Relaxed structures from a DFT study of Cu on Ti's site in BaTiO3 (R3m)

They can include metastable forms and reference structures, such as a clean host or a free molecule. Learned potentials proposed many of the starting structures, and made any amorphous part.

A periodic cell (Ba12CuO36Ti11, charge -3), relaxed in r2SCAN:
60
Lattice="-5.6797 6.5584 -4.6628 2.8399 8.198 4.6628 5.6797 6.5584 -4.6628" pbc="T T T"
Ba 0.002 13.129 -9.272
O 1.551 12.218 -7.018
O -2.852 9.791 -6.925
O 2.852 9.792 -6.924
Ba -0.002 9.893 -6.947
O 1.452 17.254 -6.934
Cu 0.012 13.13 -5.94
Ba -2.784 11.496 -4.669
Ba 2.793 11.513 -4.652
Ba -0.007 16.355 -4.662
O -2.828 6.538 -4.61
O 2.828 6.527 -4.599
Ba -0.002 6.551 -4.634
O -1.42 8.99 -4.559
O 1.426 8.99 -4.562
O 4.256 9.06 -4.611
O 4.253 13.978 -4.569
O 2.849 16.421 -4.566
O 1.396 18.838 -4.611
O 0.005 11.338 -4.483
O 1.51 14.015 -4.49
Ti 0.015 9.807 -3.512
Ti 5.666 9.798 -3.506
Ti 2.85 14.775 -3.545
O 4.139 5.659 -2.352
O 5.678 8.352 -2.37
Ba 0.011 13.117 -2.366
Ba 0.002 3.283 -2.32
O -1.386 5.747 -2.263
O 1.385 5.747 -2.261
Ba -2.872 8.169 -2.298
Ba 2.882 8.182 -2.284
O 4.241 10.698 -2.279
Ba 5.676 13.115 -2.31
O 0.006 8.163 -2.219
O -1.456 10.644 -2.23
O 1.447 10.636 -2.234
O -2.846 13.099 -2.213
O 2.852 13.118 -2.238
O -1.412 15.595 -2.209
O 1.413 15.623 -2.226
O 4.282 15.609 -2.221
Ti -0.002 6.508 -1.193
Ti -2.842 11.474 -1.21
Ti 2.848 11.524 -1.168
Ti 0 16.4 -1.209
Ti 5.679 16.406 -1.208
O -0.004 4.978 0.042
Ba 0.011 9.846 0.011
O -1.396 12.294 0.044
O 1.446 12.279 0.044
O 1.418 2.507 0.054
O 1.424 7.395 0.1
O 2.833 9.82 0.099
O 4.237 12.262 0.053
O 4.174 7.427 0.185
Ti 2.832 8.198 1.118
Ti -0.055 13.148 1.13
Ti 5.74 13.141 1.147
O 1.394 9.022 2.459

A periodic cell (Ba12CuO36Ti11, charge -1, atomic moments summing to 2 μB), relaxed in r2SCAN:
60
Lattice="-5.6797 6.5584 -4.6628 2.8399 8.198 4.6628 5.6797 6.5584 -4.6628" pbc="T T T"
Ba -0.005 13.123 -9.271
Ba -0.005 9.873 -6.959
O 1.468 12.267 -6.974
O -2.836 9.814 -6.908
O 2.849 9.802 -6.908
O 1.449 17.241 -6.919
Cu -0.01 13.103 -5.798
Ba -2.818 11.477 -4.659
O -2.827 6.54 -4.582
Ba 0 6.549 -4.646
O 2.838 6.545 -4.592
O -1.399 9.021 -4.564
O 1.409 9.021 -4.579
O 4.272 9.043 -4.599
O 0.005 11.434 -4.561
Ba 2.82 11.487 -4.642
O 1.458 13.964 -4.566
O 4.24 13.97 -4.573
O 2.842 16.392 -4.569
O 1.41 18.858 -4.595
Ti 2.84 14.767 -3.557
Ti -0.008 9.792 -3.535
Ti 5.66 9.786 -3.507
Ba 0.005 3.277 -2.317
O 4.231 5.719 -2.313
Ba -2.864 8.187 -2.305
Ba 2.869 8.183 -2.304
O 5.684 8.254 -2.31
O 4.247 10.681 -2.259
Ba 0.002 13.119 -2.327
Ba 5.67 13.107 -2.308
O 4.277 15.591 -2.251
O -1.388 5.756 -2.246
O 1.392 5.766 -2.245
O 0.006 8.203 -2.249
O -1.441 10.673 -2.245
O 1.453 10.67 -2.239
O -2.832 13.102 -2.238
O 2.844 13.104 -2.236
O -1.394 15.587 -2.232
O 1.401 15.603 -2.241
Ti -0.006 6.505 -1.199
Ti -2.845 11.474 -1.227
Ti 2.81 11.495 -1.2
Ti -0.009 16.393 -1.225
Ti 5.679 16.389 -1.213
Ba 0.002 9.846 0.009
Ba 5.671 9.827 0.002
O 1.405 2.49 0.071
O 0 4.943 0.066
O 1.447 7.4 0.098
O 4.232 7.401 0.088
O 2.848 9.817 0.096
O -1.389 12.302 0.072
O 1.429 12.295 0.071
O 4.296 12.313 0.095
Ti 2.831 8.19 1.115
Ti -0.057 13.144 1.135
Ti 5.718 13.123 1.129
O 1.408 9.024 2.411

A periodic cell (Ba12CuO36Ti11, charge -2, atomic moments summing to 1 μB), relaxed in r2SCAN:
60
Lattice="-5.6797 6.5584 -4.6628 2.8399 8.198 4.6628 5.6797 6.5584 -4.6628" pbc="T T T"
Ba 0.005 13.129 -9.269
Ba 0.005 9.869 -6.957
O 1.483 12.258 -6.99
O -2.829 9.812 -6.921
O 2.838 9.804 -6.916
O 1.459 17.276 -6.927
Cu -0.002 13.113 -5.804
O -2.835 6.535 -4.599
Ba 0.001 6.544 -4.64
O 2.846 6.536 -4.588
O -1.414 8.977 -4.567
O 1.417 8.977 -4.568
O 4.263 9.062 -4.624
Ba -2.808 11.478 -4.649
Ba 2.806 11.477 -4.644
O 1.445 13.96 -4.582
O 4.219 13.966 -4.576
O 2.826 16.391 -4.569
O 1.404 18.86 -4.592
O 0 11.316 -4.467
Ti 2.821 14.758 -3.564
Ti -2.909 4.959 -3.516
Ti 2.923 4.962 -3.506
Ti 0.02 9.786 -3.502
Ti 5.66 9.805 -3.517
O 5.677 8.383 -2.384
Ba -0.002 3.283 -2.325
O -1.395 5.746 -2.259
O 1.405 5.747 -2.259
O 4.228 5.715 -2.311
Ba -2.881 8.187 -2.32
Ba 2.874 8.197 -2.297
O 4.235 10.715 -2.277
Ba 0.002 13.098 -2.326
O 2.824 13.115 -2.252
Ba 5.679 13.123 -2.315
O 1.399 15.592 -2.252
O -0.002 8.156 -2.212
O -1.456 10.642 -2.214
O 1.449 10.634 -2.222
O -2.821 13.107 -2.226
O -1.397 15.588 -2.235
O 4.277 15.591 -2.242
Ti 0 6.501 -1.196
Ti -2.838 11.481 -1.214
Ti 2.845 11.529 -1.167
Ti 0.003 16.405 -1.217
Ti 5.68 16.402 -1.222
O 1.415 2.509 0.031
O -0.002 4.983 0.043
Ba 0.012 9.839 0.026
Ba 5.676 9.836 -0.009
O 1.447 7.398 0.101
O 4.215 7.406 0.111
O 2.856 9.816 0.102
O -1.392 12.293 0.068
O 1.43 12.291 0.058
O 4.265 12.292 0.059
Ti 2.851 8.191 1.111
O 1.4 9.026 2.435

A periodic cell (Ba26CuO78Ti25, charge -3), relaxed in r2SCAN:
130
Lattice="-2.8399 11.4772 -4.6628 -8.5196 -1.6396 -9.3255 -5.6797 6.5584 9.3255" pbc="T T T"
Ba -11.352 9.839 -13.896
O -9.805 8.95 -11.668
O -9.932 4.123 -11.556
Cu -11.378 9.848 -10.518
O -8.51 3.336 -9.265
Ba -8.569 8.223 -9.312
O -9.958 5.734 -9.219
O -7.081 10.68 -9.212
O -14.225 13.116 -9.204
O -11.377 8.082 -9.132
O -12.891 10.71 -9.137
O -9.834 10.722 -9.146
Ti -8.515 1.572 -8.171
Ti -11.338 6.551 -8.179
Ti -8.526 11.506 -8.186
O -8.516 0.162 -7.003
Ba -8.519 4.921 -6.969
Ba -11.348 9.839 -7.011
Ba -5.684 9.844 -6.959
O -9.971 2.502 -6.887
O -7.062 2.512 -6.895
O -5.676 4.912 -6.874
O -9.93 7.363 -6.869
O -7.125 7.379 -6.896
O -8.509 9.809 -6.883
O -12.764 12.311 -6.88
O -9.931 12.316 -6.872
O -11.378 4.875 -6.838
Ti -11.356 3.261 -5.863
Ti -5.681 3.274 -5.874
Ti -8.477 8.226 -5.854
Ti -11.406 13.139 -5.851
Ba -8.516 1.586 -4.642
O -5.657 1.659 -4.559
Ba -11.346 6.559 -4.632
Ba -5.689 6.564 -4.63
O -9.979 9.019 -4.555
O -7.16 8.977 -4.594
O -4.3 9.005 -4.585
O -11.35 11.43 -4.557
Ba -14.198 11.489 -4.618
Ba -8.524 11.472 -4.639
O -5.708 11.46 -4.583
O -15.594 13.928 -4.587
O -12.711 13.905 -4.599
O -9.913 4.091 -4.534
O -7.117 4.102 -4.548
O -4.236 4.131 -4.541
O -8.522 6.502 -4.542
O -12.769 9.024 -4.549
O -9.891 13.946 -4.53
Ti -8.513 4.906 -3.539
Ti -2.837 4.93 -3.539
Ti -11.362 9.834 -3.548
Ti -5.623 9.875 -3.51
Ti -14.264 14.767 -3.484
Ba -11.359 3.281 -2.28
Ba -5.686 3.279 -2.292
Ba -14.193 8.203 -2.29
Ba -8.521 8.191 -2.313
Ba -2.835 8.253 -2.272
O -4.405 10.574 -2.337
Ba -11.375 13.115 -2.306
Ba -5.633 13.088 -2.282
O -4.217 0.86 -2.201
O -8.506 3.25 -2.228
O -2.846 3.272 -2.216
O -9.952 5.749 -2.223
O -7.077 5.73 -2.2
O -12.757 5.75 -2.203
O -4.282 5.754 -2.207
O -5.711 8.138 -2.222
O -11.347 8.165 -2.225
O -12.794 10.66 -2.234
O -9.937 10.668 -2.213
O -7.168 10.66 -2.227
O -14.172 13.082 -2.243
O -8.521 13.086 -2.206
O -12.717 15.591 -2.227
Ti -2.828 1.649 -1.204
Ti -11.362 6.544 -1.202
Ti -5.661 6.564 -1.201
Ti -14.207 11.429 -1.185
Ti -8.52 11.479 -1.211
Ba -8.522 4.908 0.033
Ba -2.833 4.92 0.038
Ba -11.369 9.838 0.024
Ba -5.637 9.857 0.013
Ba -8.534 14.757 0.036
O -4.269 2.473 0.142
O -1.411 2.498 0.078
O -11.324 4.901 0.074
O -5.679 4.881 0.135
O -12.774 7.41 0.073
O -9.915 7.392 0.13
O -7.126 7.394 0.128
O -4.266 7.356 0.121
O -8.522 9.811 0.125
O -12.759 12.329 0.108
O -9.978 12.312 0.119
O -7.125 12.304 0.112
O -11.366 14.742 0.119
Ti -5.677 3.278 1.131
Ti -8.52 8.199 1.117
Ti -11.375 13.121 1.118
Ti -5.702 13.125 1.127
Ba -11.404 6.53 2.382
Ba -5.679 6.553 2.367
Ba -8.532 11.482 2.365
O -9.927 13.952 2.44
O -7.108 4.116 2.47
O -4.239 4.1 2.467
O -8.516 6.54 2.455
O -9.958 9.037 2.45
O -7.087 9.031 2.461
O -4.308 9.019 2.474
O -5.704 11.45 2.469
O -7.151 13.95 2.464
O -8.527 16.385 2.462
Ti -8.539 4.927 3.463
Ti -5.679 9.842 3.454
Ti -8.531 14.766 3.459
Ba -8.521 8.205 4.698
O -7.066 5.761 4.797
O -4.29 5.76 4.805
O -5.688 8.177 4.801
O -7.13 10.678 4.793
O -8.531 13.105 4.792
Ti -5.681 6.561 5.792
O -7.113 7.399 7.127

A periodic cell (Ba26CuO78Ti25, charge -1, atomic moments summing to 2 μB), relaxed in r2SCAN:
130
Lattice="-2.8399 11.4772 -4.6628 -8.5196 -1.6396 -9.3255 -5.6797 6.5584 9.3255" pbc="T T T"
Ba -11.36 9.832 -13.93
O -9.921 4.109 -11.557
O -9.912 8.999 -11.62
Cu -11.366 9.836 -10.487
Ba -8.546 8.21 -9.333
O -8.522 3.248 -9.224
O -9.963 5.741 -9.221
O -11.365 8.148 -9.218
O -12.829 10.681 -9.222
O -9.898 10.685 -9.22
O -7.115 10.674 -9.227
O -14.212 13.1 -9.226
Ti -8.523 1.592 -8.216
Ti -11.361 6.549 -8.237
Ti -8.516 11.48 -8.236
O -8.522 0.035 -6.958
Ba -8.52 4.911 -6.987
Ba -11.36 9.84 -7.003
Ba -5.681 9.836 -6.984
O -9.975 2.482 -6.895
O -7.073 2.482 -6.897
O -11.368 4.897 -6.891
O -5.683 4.897 -6.894
O -12.806 7.393 -6.892
O -9.917 7.391 -6.889
O -7.124 7.391 -6.892
O -8.521 9.815 -6.894
O -12.762 12.311 -6.894
O -9.965 12.313 -6.891
Ti -11.365 3.271 -5.904
Ti -5.682 3.275 -5.907
Ti -8.511 8.201 -5.902
Ti -11.371 13.121 -5.901
Ba -8.525 1.613 -4.67
Ba -11.358 6.557 -4.654
Ba -5.682 6.56 -4.658
Ba -8.519 11.472 -4.655
O -5.679 1.624 -4.564
O -9.92 4.11 -4.563
O -7.123 4.108 -4.561
O -4.237 4.121 -4.561
O -8.519 6.529 -4.563
O -12.759 9.029 -4.566
O -9.964 9.03 -4.565
O -7.076 9.03 -4.562
O -4.286 9.016 -4.585
Ba -14.198 11.482 -4.649
O -11.362 11.452 -4.564
O -5.695 11.457 -4.587
O -15.598 13.935 -4.585
O -9.918 13.949 -4.559
O -12.805 13.951 -4.561
Ti -8.521 4.909 -3.577
Ti -2.839 4.926 -3.572
Ti -11.363 9.834 -3.578
Ti -5.644 9.856 -3.556
Ti -14.242 14.776 -3.553
Ba -11.362 3.281 -2.316
Ba -5.681 3.28 -2.321
Ba -14.203 8.197 -2.322
Ba -8.518 8.194 -2.331
Ba -2.84 8.236 -2.311
O -4.293 10.638 -2.294
Ba -11.371 13.114 -2.329
Ba -5.649 13.093 -2.317
O -4.243 0.838 -2.239
O -8.523 3.256 -2.229
O -2.847 3.256 -2.237
O -7.079 5.745 -2.229
O -4.285 5.75 -2.231
O -12.758 5.754 -2.234
O -9.96 5.754 -2.238
O -11.356 8.174 -2.241
O -5.69 8.16 -2.234
O -12.804 10.661 -2.231
O -9.926 10.668 -2.231
O -7.142 10.668 -2.234
O -14.196 13.077 -2.231
O -8.528 13.091 -2.23
O -12.747 15.591 -2.234
Ti -2.836 1.636 -1.242
Ti -11.365 6.552 -1.244
Ti -5.678 6.553 -1.244
Ti -14.205 11.463 -1.237
Ti -8.527 11.475 -1.244
Ba -8.524 4.915 0.009
Ba -2.838 4.912 0.005
Ba -11.369 9.833 0.007
Ba -5.664 9.847 -0.01
Ba -8.53 14.758 0.005
O -4.285 2.47 0.103
O -1.409 2.477 0.077
O -11.348 4.9 0.078
O -5.682 4.89 0.105
O -12.795 7.397 0.077
O -9.917 7.394 0.1
O -7.127 7.391 0.102
O -4.246 7.383 0.104
O -8.525 9.813 0.1
O -12.763 12.31 0.101
O -9.974 12.31 0.099
O -7.09 12.31 0.099
O -11.367 14.732 0.097
Ti -5.676 3.273 1.09
Ti -8.525 8.197 1.087
Ti -11.37 13.117 1.086
Ti -5.691 13.118 1.087
Ba -11.396 6.537 2.346
Ba -5.686 6.557 2.344
Ba -8.529 11.479 2.338
O -7.122 4.113 2.435
O -4.243 4.113 2.434
O -8.519 6.537 2.433
O -9.963 9.035 2.432
O -7.079 9.036 2.435
O -5.685 11.456 2.43
O -9.918 13.948 2.423
O -7.127 13.944 2.423
O -8.521 16.372 2.428
Ti -8.524 4.92 3.418
Ti -5.683 9.839 3.419
Ti -8.524 14.762 3.419
Ba -8.521 8.205 4.671
O -7.077 5.757 4.768
O -4.287 5.756 4.768
O -5.682 8.176 4.765
O -7.125 10.677 4.762
O -8.521 13.096 4.763
Ti -5.682 6.558 5.759
O -7.126 7.392 7.093

A periodic cell (Ba26CuO78Ti25, charge -2, atomic moments summing to 1 μB), relaxed in r2SCAN:
130
Lattice="-2.8399 11.4772 -4.6628 -8.5196 -1.6396 -9.3255 -5.6797 6.5584 9.3255" pbc="T T T"
Ba -11.349 9.849 -13.918
O -9.822 8.966 -11.674
O -9.928 4.122 -11.567
Cu -11.365 9.837 -10.458
O -8.51 3.338 -9.271
Ba -8.553 8.208 -9.329
O -9.964 5.744 -9.221
O -11.372 8.1 -9.153
O -12.877 10.716 -9.168
O -9.919 10.677 -9.243
O -7.13 10.678 -9.222
O -14.22 13.127 -9.217
Ti -8.514 1.581 -8.192
Ti -11.354 6.546 -8.205
Ti -8.558 11.488 -8.225
O -8.517 0.158 -7.013
Ba -8.518 4.927 -6.984
Ba -11.363 9.841 -6.998
Ba -5.693 9.856 -6.968
O -9.975 2.515 -6.901
O -7.066 2.522 -6.908
O -11.376 4.9 -6.86
O -5.675 4.919 -6.882
O -12.824 7.389 -6.864
O -9.912 7.383 -6.869
O -7.123 7.401 -6.894
O -8.531 9.812 -6.902
O -12.77 12.319 -6.891
O -9.953 12.3 -6.906
Ti -11.36 3.277 -5.888
Ti -5.685 3.295 -5.898
Ti -8.499 8.218 -5.878
Ti -11.408 13.145 -5.87
Ba -8.526 1.617 -4.659
Ba -8.52 11.476 -4.657
O -5.687 1.625 -4.569
O -9.911 4.116 -4.551
O -7.118 4.115 -4.56
O -4.241 4.128 -4.552
O -8.512 6.53 -4.552
Ba -11.352 6.568 -4.645
Ba -5.685 6.582 -4.641
O -12.758 9.035 -4.559
O -9.962 9.031 -4.56
O -7.09 9.033 -4.568
O -4.282 9.035 -4.566
O -11.347 11.438 -4.568
Ba -14.197 11.498 -4.631
O -5.685 11.471 -4.565
O -15.584 13.937 -4.598
O -12.725 13.919 -4.608
O -9.891 13.951 -4.556
Ti -8.516 4.923 -3.558
Ti -2.84 4.935 -3.559
Ti -11.361 9.841 -3.561
Ti -5.617 9.885 -3.521
Ti -14.259 14.781 -3.506
Ba -11.357 3.293 -2.299
Ba -5.687 3.276 -2.317
Ba -14.194 8.209 -2.307
Ba -8.508 8.207 -2.323
Ba -2.826 8.249 -2.296
O -4.287 10.65 -2.287
Ba -11.372 13.118 -2.328
Ba -5.639 13.106 -2.293
O -4.236 0.847 -2.23
O -8.505 3.259 -2.24
O -2.852 3.267 -2.229
O -12.752 5.763 -2.222
O -9.95 5.761 -2.236
O -7.071 5.751 -2.216
O -4.282 5.762 -2.218
O -11.342 8.177 -2.238
O -5.683 8.169 -2.216
O -12.788 10.667 -2.243
O -9.914 10.679 -2.222
O -7.131 10.679 -2.219
O -14.174 13.082 -2.247
O -8.518 13.099 -2.22
O -12.72 15.591 -2.24
Ti -2.835 1.656 -1.23
Ti -11.358 6.56 -1.225
Ti -5.664 6.568 -1.222
Ti -14.202 11.428 -1.206
Ti -8.512 11.493 -1.228
Ba -8.523 4.918 0.017
Ba -2.831 4.923 0.02
Ba -11.364 9.848 0.011
Ba -5.651 9.861 0.009
Ba -8.526 14.767 0.021
O -4.272 2.477 0.119
O -1.41 2.509 0.063
O -11.326 4.905 0.065
O -5.678 4.89 0.116
O -12.779 7.423 0.061
O -9.914 7.401 0.114
O -7.126 7.401 0.118
O -4.258 7.367 0.115
O -8.52 9.821 0.115
O -12.751 12.34 0.104
O -9.969 12.327 0.108
O -7.114 12.322 0.112
O -11.363 14.752 0.108
Ti -5.674 3.282 1.104
Ti -8.521 8.207 1.101
Ti -11.364 13.132 1.099
Ti -5.699 13.136 1.11
O -4.24 4.118 2.447
Ba -11.393 6.546 2.352
O -8.521 6.545 2.447
Ba -5.686 6.563 2.354
O -9.963 9.046 2.442
O -7.088 9.041 2.45
Ba -8.531 11.493 2.351
O -9.925 13.969 2.439
O -7.143 13.961 2.446
O -8.525 16.391 2.448
O -7.115 4.124 2.452
O -5.701 11.46 2.455
Ti -8.531 4.926 3.437
Ti -5.687 9.846 3.438
Ti -8.52 14.776 3.44
Ba -8.532 8.205 4.684
O -7.079 5.767 4.784
O -4.294 5.769 4.786
O -5.691 8.186 4.787
O -7.13 10.683 4.778
O -8.53 13.106 4.778
Ti -5.684 6.568 5.772
O -7.121 7.403 7.112

A periodic cell (Ba12CuO36Ti11, charge -1, net moment 2 μB), relaxed in HSE06:
60
Lattice="-5.6797 6.5584 -4.6628 2.8399 8.198 4.6628 5.6797 6.5584 -4.6628" pbc="T T T"
Ba -0.005 13.12 -9.268
Ba -0.002 9.893 -6.987
O -2.834 9.792 -6.886
O 2.841 9.786 -6.881
O -1.429 12.287 -6.942
O 1.452 12.283 -6.95
O 1.466 17.252 -6.887
Cu -0.004 13.108 -5.841
Ba -2.814 11.48 -4.691
Ba 2.819 11.484 -4.677
O -2.828 6.523 -4.567
O 2.834 6.524 -4.563
O 4.291 9.056 -4.566
O 1.466 13.971 -4.552
O -1.383 9.023 -4.542
O 1.388 9.025 -4.542
O 0.007 11.417 -4.544
O 4.225 13.975 -4.539
O 2.843 16.375 -4.545
Ti -0.003 9.794 -3.589
Ti 5.669 9.785 -3.58
Ti 2.836 14.771 -3.609
Ba 0.002 13.11 -2.358
Ba -2.875 8.175 -2.33
Ba 2.88 8.174 -2.327
O 5.684 8.244 -2.289
Ba 5.672 13.103 -2.341
O -1.374 5.765 -2.217
O 1.378 5.769 -2.213
O 0.002 8.179 -2.215
O -1.451 10.68 -2.22
O 1.459 10.681 -2.207
O 4.223 10.697 -2.216
O -2.829 13.09 -2.216
O 2.834 13.09 -2.21
O -1.381 15.593 -2.214
O 1.392 15.602 -2.223
O 4.29 15.598 -2.219
Ti -0.003 6.52 -1.253
Ti -2.84 11.478 -1.282
Ti 2.82 11.493 -1.259
Ti 0 16.39 -1.285
Ti 5.676 16.384 -1.279
Ba 0.002 9.843 -0.015
Ba 5.674 9.825 -0.034
Ba 2.839 14.742 0.001
O 1.389 2.499 0.093
O -0.001 4.92 0.101
O 1.46 7.406 0.128
O 4.224 7.409 0.108
O 2.843 9.801 0.127
O -1.376 12.312 0.095
O 1.399 12.314 0.112
O 4.306 12.324 0.125
O 7.069 12.312 0.091
Ti 2.839 8.193 1.064
Ti -0.051 13.142 1.076
Ti 5.718 13.126 1.068
Ba 2.84 11.481 2.324
O 1.389 9.034 2.447

A periodic cell (Ba12CuO36Ti11, charge -2, net moment 1 μB), relaxed in HSE06:
60
Lattice="-5.6797 6.5584 -4.6628 2.8399 8.198 4.6628 5.6797 6.5584 -4.6628" pbc="T T T"
Ba 0.001 13.133 -9.28
Ba 0.001 9.879 -6.972
O 1.492 12.251 -6.987
O -2.825 9.787 -6.899
O 2.833 9.78 -6.894
O 1.475 17.289 -6.908
Cu 0.002 13.104 -5.831
Ba -2.81 11.474 -4.68
Ba 2.815 11.482 -4.667
O -2.838 6.517 -4.58
O 2.845 6.52 -4.567
O 4.273 9.077 -4.609
O 1.455 13.969 -4.563
O 1.394 18.867 -4.577
O -1.402 8.98 -4.54
O 1.41 8.983 -4.537
O 0.004 11.313 -4.451
O 4.207 13.98 -4.541
O 2.823 16.382 -4.542
Ti 0.016 9.77 -3.551
Ti 5.665 9.781 -3.567
Ti 2.816 14.766 -3.607
O 5.679 8.402 -2.38
O 4.216 5.703 -2.31
Ba -2.878 8.179 -2.334
Ba 2.882 8.193 -2.319
Ba 0.006 13.097 -2.341
Ba 5.673 13.114 -2.334
O -1.377 5.756 -2.232
O 1.391 5.759 -2.229
O 0.003 8.157 -2.187
O 1.462 10.649 -2.195
O -1.466 10.651 -2.198
O 4.212 10.733 -2.247
O -2.811 13.099 -2.206
O 2.814 13.101 -2.226
O -1.384 15.592 -2.211
O 1.39 15.597 -2.229
O 4.286 15.597 -2.217
Ti -2.837 11.482 -1.265
Ti 0.005 16.4 -1.265
Ti 5.677 16.398 -1.265
Ti 0.002 6.494 -1.235
Ti 2.835 11.523 -1.218
O 1.407 2.52 0.049
Ba 0.013 9.842 -0.004
Ba 5.667 9.845 -0.04
Ba 2.84 14.732 0.012
O -0.003 4.987 0.065
O 1.465 7.407 0.129
O 4.211 7.407 0.122
O 2.855 9.797 0.128
O -1.387 12.298 0.087
O 1.414 12.297 0.092
O 4.277 12.304 0.091
Ti 2.855 8.188 1.071
Ti -0.08 13.158 1.107
Ti 5.765 13.16 1.108
Ba 2.844 11.487 2.311
O 1.389 9.031 2.457

A periodic cell (Ba12CuO36Ti11, charge -3), relaxed in HSE06:
60
Lattice="-5.6797 6.5584 -4.6628 2.8399 8.198 4.6628 5.6797 6.5584 -4.6628" pbc="T T T"
Ba 0.003 13.128 -9.272
Ba 0.006 9.908 -6.966
O 1.588 12.196 -7.042
O -2.852 9.773 -6.906
O 2.857 9.771 -6.905
O 1.469 17.271 -6.912
Cu 0.006 13.129 -5.974
Ba -2.789 11.496 -4.686
Ba 2.794 11.507 -4.67
O -2.82 6.528 -4.601
Ba 0.002 6.538 -4.644
O 2.823 6.516 -4.591
O 4.266 9.071 -4.602
O -1.407 8.99 -4.534
O 1.42 8.984 -4.537
O 0.006 11.309 -4.453
O 1.533 14.031 -4.464
O 4.241 13.989 -4.547
O 2.85 16.42 -4.544
Ti 5.665 9.79 -3.556
Ti 2.862 14.796 -3.571
Ti 0.019 9.782 -3.541
O 4.097 5.627 -2.378
O 5.674 8.404 -2.388
Ba 0.009 13.104 -2.379
Ba -2.891 8.168 -2.324
Ba 2.89 8.182 -2.302
O 4.22 10.716 -2.254
Ba 5.671 13.104 -2.328
O -1.366 5.759 -2.238
O 1.37 5.752 -2.238
O 0.004 8.156 -2.188
O -1.464 10.648 -2.21
O 1.456 10.644 -2.206
O -2.84 13.093 -2.184
O 2.841 13.105 -2.214
O -1.395 15.596 -2.182
O 1.404 15.627 -2.207
O 4.29 15.612 -2.198
Ti -2.839 11.472 -1.254
Ti 0.004 6.502 -1.222
Ti 2.843 11.528 -1.202
Ti 0.006 16.402 -1.25
Ti 5.677 16.408 -1.246
Ba 0.019 9.849 -0.009
Ba 5.661 9.801 -0.037
O 1.407 2.523 0.061
O -0.008 4.983 0.064
O 1.437 7.402 0.13
O 2.832 9.806 0.128
O -1.381 12.297 0.057
O 1.441 12.282 0.068
O 4.236 12.26 0.07
O 7.064 12.277 0.062
O 4.151 7.438 0.213
Ti 2.822 8.204 1.105
Ti 5.746 13.143 1.095
Ti -0.063 13.153 1.086
Ba 2.843 11.488 2.319
O 1.387 9.026 2.488

A periodic cell (Ba12CuO36Ti11, charge -1, net moment 2 μB), relaxed in DD-RSH-CAM:
60
Lattice="-5.6797 6.5584 -4.6628 2.8399 8.198 4.6628 5.6797 6.5584 -4.6628" pbc="T T T"
Ba -0.004 13.122 -9.274
Ba 0 9.889 -6.989
O 1.449 12.284 -6.951
O -2.832 9.785 -6.881
O 2.84 9.779 -6.877
O -1.42 12.292 -6.936
O 1.472 17.255 -6.881
Cu -0.004 13.11 -5.852
Ba -2.819 11.479 -4.694
Ba 2.822 11.482 -4.681
O -2.829 6.518 -4.565
O 2.837 6.521 -4.558
O 4.295 9.056 -4.561
O 0.006 11.419 -4.552
O 1.463 13.969 -4.559
O -1.376 9.03 -4.54
O 1.381 9.031 -4.538
O 4.215 13.977 -4.535
O 2.841 16.365 -4.542
Ti -0.003 9.8 -3.595
Ti 5.668 9.779 -3.577
Ti 2.833 14.769 -3.612
Ba 0.003 13.108 -2.36
Ba -2.873 8.176 -2.333
Ba 2.875 8.178 -2.33
O 5.683 8.238 -2.289
Ba 5.669 13.101 -2.345
O -1.369 5.768 -2.215
O 1.374 5.772 -2.21
O 0 8.173 -2.211
O -1.455 10.684 -2.218
O 1.463 10.687 -2.205
O 4.216 10.699 -2.212
O -2.826 13.084 -2.217
O 2.832 13.084 -2.212
O -1.375 15.593 -2.214
O 1.385 15.6 -2.222
O 4.294 15.599 -2.214
Ti -0.002 6.519 -1.255
Ti -2.839 11.482 -1.284
Ti 2.816 11.498 -1.258
Ti -0.001 16.389 -1.287
Ti 5.678 16.383 -1.282
Ba 0.004 9.844 -0.015
Ba 5.672 9.828 -0.037
Ba 2.839 14.74 0.001
O 1.383 2.498 0.097
O -0.002 4.918 0.1
O 1.468 7.409 0.131
O 4.226 7.405 0.101
O 2.845 9.79 0.129
O -1.373 12.314 0.098
O 1.399 12.313 0.112
O 4.313 12.329 0.128
O 7.069 12.318 0.094
Ti 2.843 8.19 1.058
Ti -0.06 13.148 1.08
Ti 5.726 13.131 1.068
Ba 2.838 11.483 2.319
O 1.384 9.036 2.451

A periodic cell (Ba12CuO36Ti11, charge -2, net moment 1 μB), relaxed in DD-RSH-CAM:
60
Lattice="-5.6797 6.5584 -4.6628 2.8399 8.198 4.6628 5.6797 6.5584 -4.6628" pbc="T T T"
Ba 0.002 13.131 -9.285
Ba 0.001 9.878 -6.978
O 1.505 12.246 -6.997
O -2.828 9.776 -6.895
O 2.835 9.772 -6.889
O 1.481 17.289 -6.904
Cu 0.001 13.106 -5.844
Ba -2.815 11.474 -4.682
Ba 2.819 11.482 -4.669
O -2.836 6.514 -4.578
O 2.841 6.516 -4.567
O 4.277 9.078 -4.605
O 1.468 13.978 -4.551
O -1.399 8.985 -4.537
O 1.406 8.987 -4.534
O 0.005 11.314 -4.458
O 4.206 13.982 -4.536
O 2.827 16.38 -4.539
Ti 0.015 9.774 -3.558
Ti 5.666 9.782 -3.573
Ti 2.819 14.769 -3.606
O 5.678 8.401 -2.385
O 4.195 5.692 -2.322
Ba -2.876 8.182 -2.336
Ba 2.879 8.196 -2.322
Ba 0.008 13.099 -2.34
Ba 5.675 13.112 -2.335
O -1.371 5.762 -2.228
O 1.382 5.762 -2.226
O 0.003 8.156 -2.189
O -1.469 10.656 -2.197
O 1.463 10.653 -2.195
O 4.209 10.732 -2.244
O -2.813 13.093 -2.202
O 2.817 13.095 -2.221
O -1.381 15.593 -2.206
O 1.388 15.601 -2.223
O 4.291 15.601 -2.212
Ti -2.837 11.483 -1.265
Ti 0.005 16.397 -1.267
Ti 5.678 16.397 -1.265
Ti 0.003 6.498 -1.238
Ti 2.835 11.523 -1.221
Ba 0.014 9.844 -0.006
Ba 5.667 9.847 -0.042
Ba 2.84 14.733 0.011
O 1.402 2.521 0.053
O -0.004 4.982 0.065
O 1.467 7.409 0.132
O 4.202 7.411 0.129
O 2.852 9.79 0.132
O -1.382 12.302 0.087
O 1.415 12.298 0.092
O 4.272 12.301 0.091
O 7.069 12.308 0.086
Ti 2.854 8.188 1.07
Ti -0.078 13.158 1.102
Ti 5.764 13.16 1.104
Ba 2.844 11.487 2.308
O 1.385 9.033 2.462
